Orthorhombic CdMnVO4 from first principles

The starting structure is that of MgCuVO4 (Cmcm), with Cu replaced by Mn, and Mg replaced by Cd.

VASP relaxed the atoms and the lattice in PBE+U, with PBE PAW potentials (O, V_pv, Mn_pv, Cd), a 520 eV cutoff, Gaussian smearing of 0.05 eV, U = 3.25 eV on V d, U = 3.9 eV on Mn d and 5×5×4 k-points along the computed cell's own vectors. r2SCAN was run once at that geometry, with no U, from the same starting spins. The spins are collinear and spin–orbit coupling is left out, so no moment has an orbital part. An atom's moment is the part within a sphere round it, so the atoms' moments needn't add up to the cell's. In a test, such moments on V to Ni lay typically 0.2 to 0.4 μB from measured ordered moments. In a test, a search of spin orders like the one below ended with antiparallel spins for three in four known antiferromagnets, and with parallel ones for seven in eight ferromagnets.

Computing times, on virtual CPUs of a shared Intel Xeon server
Method | k-points | Work | Runs | Total CPU time
PBE+U (VASP) | 5×5×4 | 1 cell of 14 atoms, relaxed | 9 | 3.7 h
r2SCAN (VASP) | 5×5×4 | 1 cell of 14 atoms, fixed geometry | 1 | 30 min
A total includes any relaxation, mostly from another method's geometry, and further runs for band edges, spin states, other properties or references, whose cells and meshes can differ.

The PBE+U formation energy is against the pure elements, each relaxed by the same method but with no U on V or Mn. It includes the fitted corrections of Wang et al. (2021) that the Materials Project uses: −0.687 eV for each O, −1.700 eV for each V and −1.668 eV for each Mn. In a test on known compounds, such values lay typically 0.05 eV per atom from measured enthalpies, and over 0.18 in one case of ten. It doesn't show whether the crystal is stable against other compounds.

The crystal is orthorhombic, Cmcm (No. 63), with a = 6.069 Å, b = 9.387 Å, c = 6.745 Å. These and the sites are of the conventional cell, and the computed one has 14 atoms.

Element | Site | Position | Spin moment in PBE+U (μB) | Spin moment in r2SCAN (μB)
O | 8g | 0.2694, 0.0157, 1/4 | 0.02 | 0.04
O | 8f | 0, 0.7494, 0.0234 | 0.04 | 0.05
V | 4c | 0, 0.6525, 1/4 | −0.92 | −0.84
Mn | 4c | 0, 0.3463, 1/4 | 4.54 | 4.40
Cd | 4a | 0, 0, 0 | 0.01 | 0.00

Net spin moment of the 14-atom cell: PBE+U gives 8.00 μB, r2SCAN gives 8.01 μB
Formation energy: PBE+U gives −1.980 eV/atom
Volume: PBE+U gives 13.72 Å³ per atom

In PBE+U the state given has antiparallel spins that don't cancel, and a gap at the computed k-points. Its spins started with sizes of 3 μB on V and 5 μB on Mn. The crystal was first relaxed from a start with parallel spins, and two other patterns of signs were then tried at that geometry. The lower lay 13 meV per atom of Mn or V below the first state, so it was relaxed in its turn and is the one given. The first had parallel spins, with a net moment of 12.00 μB for this cell. An order that wasn't tried may lie lower. The relaxation kept the symmetry of the atoms and their starting spins. Any distortions of under 0.02 Å were then averaged out.